Relaxed structures: LuSeF

In LuSeF, a fraction x of the Lu atoms was replaced by La. Every composition used one cell of 12 atoms with 4 of these sites, and the atoms and the lattice relaxed.

LuSeF (Cmcm), relaxed in HSE06 (our DFT code):
{"group": "Cmcm", "cell": {"a": 5.51, "b": 11.36, "c": 4.02}, "sites": [["F", "4c", 0, 0.0576, 0.25], ["Lu", "4c", 0, 0.1457, 0.75], ["Se", "4c", 0, 0.3301, 0.25]]}

LuSeF (Cmcm), relaxed in SOGGA (VASP):
{"group": "Cmcm", "cell": {"a": 5.451, "b": 11.085, "c": 3.979}, "sites": [["F", "4c", 0, 0.0587, 0.25], ["Lu", "4c", 0, 0.1486, 0.75], ["Se", "4c", 0, 0.3355, 0.25]]}

LuSeF (Cmcm), relaxed in r2SCAN+D3(BJ)-ATM (our DFT code):
{"group": "Cmcm", "cell": {"a": 5.476, "b": 11.101, "c": 3.999}, "sites": [["F", "4c", 0, 0.0585, 0.25], ["Lu", "4c", 0, 0.1475, 0.75], ["Se", "4c", 0, 0.3359, 0.25]]}

LaLu3Se4F4 (Imm2), relaxed in PBEsol (our DFT code):
{"group": "Imm2", "cell": {"a": 5.548, "b": 8.14, "c": 11.543}, "sites": [["F", "2a", 0, 0, 0.0608], ["F", "2b", 0, 0.5, 0.0641], ["F", "4d", 0, 0.2406, 0.9485], ["La", "2b", 0, 0.5, 0.8505], ["Lu", "2a", 0, 0, 0.8578], ["Lu", "4d", 0, 0.2515, 0.1447], ["Se", "2a", 0, 0, 0.3155], ["Se", "2b", 0, 0.5, 0.329], ["Se", "4d", 0, 0.2333, 0.668]]}

LaLu3Se4F4 (Imm2), relaxed in r2SCAN (our DFT code):
{"group": "Imm2", "cell": {"a": 5.594, "b": 8.205, "c": 11.569}, "sites": [["F", "2a", 0, 0, 0.0606], ["F", "2b", 0, 0.5, 0.0645], ["F", "4d", 0, 0.24, 0.9487], ["La", "2b", 0, 0.5, 0.8502], ["Lu", "2a", 0, 0, 0.8583], ["Lu", "4d", 0, 0.2516, 0.1443], ["Se", "2a", 0, 0, 0.3165], ["Se", "2b", 0, 0.5, 0.3303], ["Se", "4d", 0, 0.2335, 0.6667]]}

LaLuSe2F2 (Amm2), relaxed in HSE06 (our DFT code):
{"group": "Amm2", "cell": {"a": 4.182, "b": 5.685, "c": 12.061}, "sites": [["F", "2a", 0, 0, 0.0442], ["F", "2b", 0.5, 0, 0.9353], ["La", "2b", 0.5, 0, 0.1446], ["Lu", "2a", 0, 0, 0.8574], ["Se", "2a", 0, 0, 0.3308], ["Se", "2b", 0.5, 0, 0.6878]]}

LaLuSe2F2 (Amm2), relaxed in PBEsol (our DFT code):
{"group": "Amm2", "cell": {"a": 4.139, "b": 5.629, "c": 11.922}, "sites": [["F", "2a", 0, 0, 0.0442], ["F", "2b", 0.5, 0, 0.9344], ["La", "2b", 0.5, 0, 0.1452], ["Lu", "2a", 0, 0, 0.8567], ["Se", "2a", 0, 0, 0.3326], ["Se", "2b", 0.5, 0, 0.6869]]}

LaLuSe2F2 (Amm2), relaxed in r2SCAN (our DFT code):
{"group": "Amm2", "cell": {"a": 4.173, "b": 5.686, "c": 11.956}, "sites": [["F", "2a", 0, 0, 0.0436], ["F", "2b", 0.5, 0, 0.9338], ["La", "2b", 0.5, 0, 0.1456], ["Lu", "2a", 0, 0, 0.857], ["Se", "2a", 0, 0, 0.3346], ["Se", "2b", 0.5, 0, 0.6854]]}

LaLuSe2F2 (Amm2), relaxed in SOGGA (VASP):
{"group": "Amm2", "cell": {"a": 4.13, "b": 5.618, "c": 11.891}, "sites": [["F", "2a", 0, 0, 0.0449], ["F", "2b", 0.5, 0, 0.9347], ["La", "2b", 0.5, 0, 0.1453], ["Lu", "2a", 0, 0, 0.8558], ["Se", "2a", 0, 0, 0.3327], ["Se", "2b", 0.5, 0, 0.6865]]}

LaLuSe2F2 (Amm2), relaxed in r2SCAN+D3(BJ)-ATM (our DFT code):
{"group": "Amm2", "cell": {"a": 4.161, "b": 5.679, "c": 11.86}, "sites": [["F", "2a", 0, 0, 0.0439], ["F", "2b", 0.5, 0, 0.9333], ["La", "2b", 0.5, 0, 0.1463], ["Lu", "2a", 0, 0, 0.8563], ["Se", "2a", 0, 0, 0.3367], ["Se", "2b", 0.5, 0, 0.6834]]}

La3LuSe4F4 (Imm2), relaxed in PBEsol (our DFT code):
{"group": "Imm2", "cell": {"a": 5.709, "b": 8.467, "c": 12.227}, "sites": [["F", "2a", 0, 0, 0.0485], ["F", "2b", 0, 0.5, 0.0508], ["F", "4d", 0, 0.2398, 0.9396], ["La", "2b", 0, 0.5, 0.853], ["La", "4d", 0, 0.2517, 0.1437], ["Lu", "2a", 0, 0, 0.8615], ["Se", "2a", 0, 0, 0.3168], ["Se", "2b", 0, 0.5, 0.3294], ["Se", "4d", 0, 0.2324, 0.6866]]}

La3LuSe4F4 (Imm2), relaxed in r2SCAN (our DFT code):
{"group": "Imm2", "cell": {"a": 5.782, "b": 8.554, "c": 12.228}, "sites": [["F", "2a", 0, 0, 0.0482], ["F", "2b", 0, 0.5, 0.0508], ["F", "4d", 0, 0.2389, 0.9391], ["La", "2b", 0, 0.5, 0.8522], ["La", "4d", 0, 0.2519, 0.1443], ["Lu", "2a", 0, 0, 0.8618], ["Se", "2a", 0, 0, 0.3198], ["Se", "2b", 0, 0.5, 0.3323], ["Se", "4d", 0, 0.2323, 0.684]]}

LaSeF (Cmcm), relaxed in HSE06 (our DFT code):
{"group": "Cmcm", "cell": {"a": 5.853, "b": 12.587, "c": 4.354}, "sites": [["F", "4c", 0, 0.0541, 0.25], ["La", "4c", 0, 0.143, 0.75], ["Se", "4c", 0, 0.3161, 0.25]]}

LaSeF (Cmcm), relaxed in PBEsol (our DFT code):
{"group": "Cmcm", "cell": {"a": 5.788, "b": 12.512, "c": 4.309}, "sites": [["F", "4c", 0, 0.0544, 0.25], ["La", "4c", 0, 0.143, 0.75], ["Se", "4c", 0, 0.3156, 0.25]]}

LaSeF (Cmcm), relaxed in r2SCAN (our DFT code):
{"group": "Cmcm", "cell": {"a": 5.871, "b": 12.519, "c": 4.359}, "sites": [["F", "4c", 0, 0.0546, 0.25], ["La", "4c", 0, 0.1436, 0.75], ["Se", "4c", 0, 0.3186, 0.25]]}

LaSeF (Cmcm), relaxed in r2SCAN+D3(BJ)-ATM (our DFT code):
{"group": "Cmcm", "cell": {"a": 5.865, "b": 12.417, "c": 4.348}, "sites": [["F", "4c", 0, 0.0549, 0.25], ["La", "4c", 0, 0.1441, 0.75], ["Se", "4c", 0, 0.3206, 0.25]]}
